Computed properties of MgLaAu2Zn2 (C2/m)

The starting structure is a calculated one from the Alexandria database (agm004745183).

How was it computed?
We optimised the atoms and lattice with plane-wave r2SCAN in our DFT code, keeping the symmetry. For comparison we relaxed it with the hybrid HSE06 (our DFT code), PBEsol (our DFT code) and the machine-learned potential SevenNet-l3i5.

Computing times, on virtual CPUs of a shared AMD EPYC server
Method | k-points | One run
r2SCAN (our DFT code) | 10×10×6 | 1.7 min on 1 CPU
PBEsol (our DFT code) | 10×10×6 | 31 s on 1 CPU
r2SCAN+SOC (our DFT code) | 10×10×6 | 2.1 min on 2 CPUs
mBEEF (VASP) | 10×10×6 | not given
HSE06 (our DFT code) | 8×8×5 | 73 s on 6 CPUs
HISS (our DFT code) | 8×8×5 | 66 s on 6 CPUs
SevenNet-l3i5 | n/a | under 1 s on 1 CPU
One run is the wall time to compute the 6-atom cell from scratch, at fixed geometry with those k-points, plus any analysis of its bands, orbitals and charges, which differs between methods.

To within 0.02 Å, the relaxed crystal has the higher symmetry P-3m1. In a test of crystals so near a higher symmetry, about one in twenty had stopped over 1 meV per atom short of its minimum. r2SCAN: This metal's shear constants change too much with the k-mesh or smearing to give. HSE06 tends to make a metal's bands too wide and its moments too large, so a GGA is often nearer to measurement. The density of states is a broadened average over interpolated bands, and can be 20% or more from the value at the Fermi level itself.

What does the calculation predict?
Formation energy (eV/atom): r2SCAN gives −0.608, HSE06 gives −0.579, PBEsol gives −0.554, SevenNet-l3i5 gives −0.576
Volume per atom (Å³): r2SCAN gives 20.48, HSE06 gives 20.76, PBEsol gives 19.92, SevenNet-l3i5 gives 21.10
Bulk modulus (GPa): r2SCAN gives 85, HSE06 gives 78, PBEsol gives 86, SevenNet-l3i5 gives 75
Density of states at E_F (states/eV per atom): r2SCAN gives 0.56, HSE06 gives 0.50, PBEsol gives 0.59
Shear modulus (GPa): PBEsol gives 17, SevenNet-l3i5 gives 15
Highest phonon at Γ (cm⁻¹): PBEsol gives 216, SevenNet-l3i5 gives 201

It has no band gap in r2SCAN. It has none in HSE06 or HISS either.

What is known of its stability?
At 0 K, PBEsol finds no imaginary vibration at the zone centre.

Where are the atoms?
The crystal is monoclinic (C2/m). Its primitive cell in fractional coordinates:
a, b, c = 4.486, 4.486, 7.052 Å; α, β, γ = 89.94°, 89.94°, 60°
Mg 0 0 0.5
Zn 0.3333 0.3333 0.3098
Zn 0.6667 0.6667 0.6902
La 0 0 0
Au 0.3333 0.3333 0.7103
Au 0.6667 0.6667 0.2897